Relaxed structures: Cu2HgSnSe3Te

In Cu2HgSnSe3Te, a fraction x of the Se atoms was replaced by S. Every composition used one cell of 8 atoms with 3 of these sites, and the atoms and the lattice relaxed.

Cu2HgSnSe3Te (Cm), relaxed in vdW-DF3-opt1 (Quantum ESPRESSO):
{"group": "Cm", "cell": {"a": 8.399, "b": 8.425, "c": 7.166, "beta": 125.39}, "sites": [["Cu", "4b", 0.4964, 0.2648, 0.9986], ["Hg", "2a", 0.0065, 0.5, 0.5196], ["Se", "2a", 0.1125, 0, 0.2261], ["Se", "4b", 0.147, 0.2437, 0.7963], ["Sn", "2a", 0.0202, 0, 0.5169], ["Te", "2a", 0.1138, 0.5, 0.2151]]}

Cu2HgSnSe3Te (Cm), relaxed in r2SCAN+SOC (our DFT code):
{"group": "Cm", "cell": {"a": 8.427, "b": 8.412, "c": 7.187, "beta": 125.39}, "sites": [["Cu", "4b", 0.4976, 0.2635, 0.999], ["Hg", "2a", 0.0049, 0.5, 0.5169], ["Se", "2a", 0.113, 0, 0.2313], ["Se", "4b", 0.1459, 0.2431, 0.7923], ["Sn", "2a", 0.0191, 0, 0.5172], ["Te", "2a", 0.1157, 0.5, 0.2195]]}

Cu2HgSnSe3Te (Cm), relaxed in HISS (our DFT code):
{"group": "Cm", "cell": {"a": 8.448, "b": 8.386, "c": 7.178, "beta": 125.52}, "sites": [["Cu", "4b", 0.4978, 0.2641, 0.9988], ["Hg", "2a", 0.0046, 0.5, 0.5151], ["Se", "2a", 0.1166, 0, 0.2435], ["Se", "4b", 0.1422, 0.2407, 0.7841], ["Sn", "2a", 0.0174, 0, 0.517], ["Te", "2a", 0.1211, 0.5, 0.226]]}

Cu2HgSnSe2STe (Cm), relaxed in PBEsol (our DFT code):
{"group": "Cm", "cell": {"a": 8.245, "b": 8.271, "c": 7.025, "beta": 125.15}, "sites": [["Cu", "4b", 0.0012, 0.2231, 0.0094], ["Hg", "2a", 0.4966, 0, 0.5095], ["S", "2a", 0.1129, 0, 0.2297], ["Se", "4b", 0.1467, 0.2451, 0.7949], ["Sn", "2a", 0.0224, 0, 0.5114], ["Te", "2a", 0.112, 0.5, 0.2084]]}

Cu2HgSnSe2STe (Cm), relaxed in vdW-DF3-opt1 (Quantum ESPRESSO):
{"group": "Cm", "cell": {"a": 8.285, "b": 8.329, "c": 7.061, "beta": 125.14}, "sites": [["Cu", "4b", 0.0003, 0.2219, 0.0088], ["Hg", "2a", 0.4985, 0, 0.5113], ["S", "2a", 0.1126, 0, 0.2293], ["Se", "4b", 0.1465, 0.2442, 0.7953], ["Sn", "2a", 0.0226, 0, 0.5112], ["Te", "2a", 0.1124, 0.5, 0.2075]]}

Cu2HgSnSe2STe (Cm), relaxed in r2SCAN+SOC (our DFT code):
{"group": "Cm", "cell": {"a": 8.313, "b": 8.317, "c": 7.083, "beta": 125.14}, "sites": [["Cu", "4b", 0.0019, 0.2229, 0.0093], ["Hg", "2a", 0.4966, 0, 0.509], ["S", "2a", 0.1128, 0, 0.2343], ["Se", "4b", 0.1455, 0.2435, 0.7909], ["Sn", "2a", 0.0212, 0, 0.5112], ["Te", "2a", 0.1142, 0.5, 0.2126]]}

Cu2HgSnSe2STe (Cm), relaxed in HISS (our DFT code):
{"group": "Cm", "cell": {"a": 8.329, "b": 8.307, "c": 7.071, "beta": 125.28}, "sites": [["Cu", "4b", 0.002, 0.2225, 0.0092], ["Hg", "2a", 0.4978, 0, 0.5079], ["S", "2a", 0.1171, 0, 0.2482], ["Se", "4b", 0.1414, 0.2412, 0.7823], ["Sn", "2a", 0.0191, 0, 0.5111], ["Te", "2a", 0.1189, 0.5, 0.2174]]}

Cu2HgSnSe2STe (Cm), relaxed in HSE06 (our DFT code):
{"group": "Cm", "cell": {"a": 8.371, "b": 8.356, "c": 7.098, "beta": 125.32}, "sites": [["Cu", "4b", 0.0016, 0.2226, 0.0093], ["Hg", "2a", 0.4986, 0, 0.5083], ["S", "2a", 0.1161, 0, 0.2445], ["Se", "4b", 0.1424, 0.2416, 0.7851], ["Sn", "2a", 0.0194, 0, 0.511], ["Te", "2a", 0.1175, 0.5, 0.2148]]}

Cu2HgSnS3Te (Cm), relaxed in r2SCAN+SOC (our DFT code):
{"group": "Cm", "cell": {"a": 8.119, "b": 8.107, "c": 6.919, "beta": 125.04}, "sites": [["Cu", "4b", 0.493, 0.277, 0.99], ["Hg", "2a", 0.0036, 0.5, 0.5248], ["S", "2a", 0.1146, 0, 0.2375], ["S", "4b", 0.1475, 0.2396, 0.7929], ["Sn", "2a", 0.0258, 0, 0.5229], ["Te", "2a", 0.1148, 0.5, 0.2165]]}

Cu2HgSnS3Te (Cm), relaxed in HISS (our DFT code):
{"group": "Cm", "cell": {"a": 8.174, "b": 8.086, "c": 6.918, "beta": 125.35}, "sites": [["Cu", "4b", 0.4936, 0.2771, 0.9906], ["Hg", "2a", 0.0035, 0.5, 0.5218], ["S", "2a", 0.1194, 0, 0.2523], ["S", "4b", 0.1431, 0.2372, 0.7838], ["Sn", "2a", 0.0236, 0, 0.5225], ["Te", "2a", 0.1197, 0.5, 0.2221]]}
